K3B2TaNb2O12 (Amm2)

This crystal was derived from K3B2Ta3O12 (P-62m) by replacing 66.7% of the Ta by Nb in an ordered pattern.

How was it computed?
Structure relaxed by r2SCAN in the program VASP. Relaxed separately: PBEsol (Quantum ESPRESSO) and the machine-learned potential MACE-MPA-0.

Computing times, on virtual CPUs of a shared server
Method | k-points | One run
r2SCAN (VASP) | 3×3×5 | not given
r2SCAN (GPAW) | 3×3×5 | 17 min on 8 CPUs
PBEsol (Quantum ESPRESSO) | 3×3×5 | not given
MACE-MPA-0 | n/a | under 1 s on 1 CPU
One run is the wall time to compute the 20-atom cell from scratch, at fixed geometry with those k-points, plus any analysis of its bands, orbitals and charges, which differs between methods.

What does the calculation predict?
Method | Band gap (eV) | Formation energy (eV/atom) | Volume per atom (Å³) | Harmonic-mean electron mass (m_e)
r2SCAN | 2.68 | −2.826 | 13.16 | 0.635
PBEsol | 2.26 | −2.638 | 13.11 | n/a
MACE-MPA-0 | n/a | −2.686 | 13.67 | n/a

In r2SCAN the gap is nearly direct; the valence edge is mainly O p; the conduction edge is mainly Nb d.

What is known of its stability?
At 0 K, MACE-MPA-0 finds it unstable, with imaginary vibration at the zone centre (down to 135i cm⁻¹).

Where are the atoms?
The crystal is orthorhombic (Amm2). Its primitive cell in POSCAR format:
K3B2TaNb2O12
1.0
8.8256 0 0
-4.4128 7.6403 0
0 0 3.9022
B O K Ta Nb
2 12 3 1 2
Direct
0.3338 0.6674 0
0.6664 0.3326 0
0.8112 0.4961 0
0.4979 0.8123 0
0.1897 0.687 0
0.3151 0.5039 0
0.5027 0.313 0
0.6856 0.1877 0
0.7373 0 0.5
0.2646 0.2644 0.5
0.0001 0.7356 0.5
0.1778 0 0
0.8206 0.8202 0
0.0005 0.1798 0
0.4023 0 0.5
0.5952 0.5932 0.5
0.0021 0.4068 0.5
0.7527 0 0
0.2452 0.2461 0
0.9991 0.7539 0

Ta has 6 O at 1.96 to 2.02 Å; Nb has 6 O at 1.93 to 2.04 Å.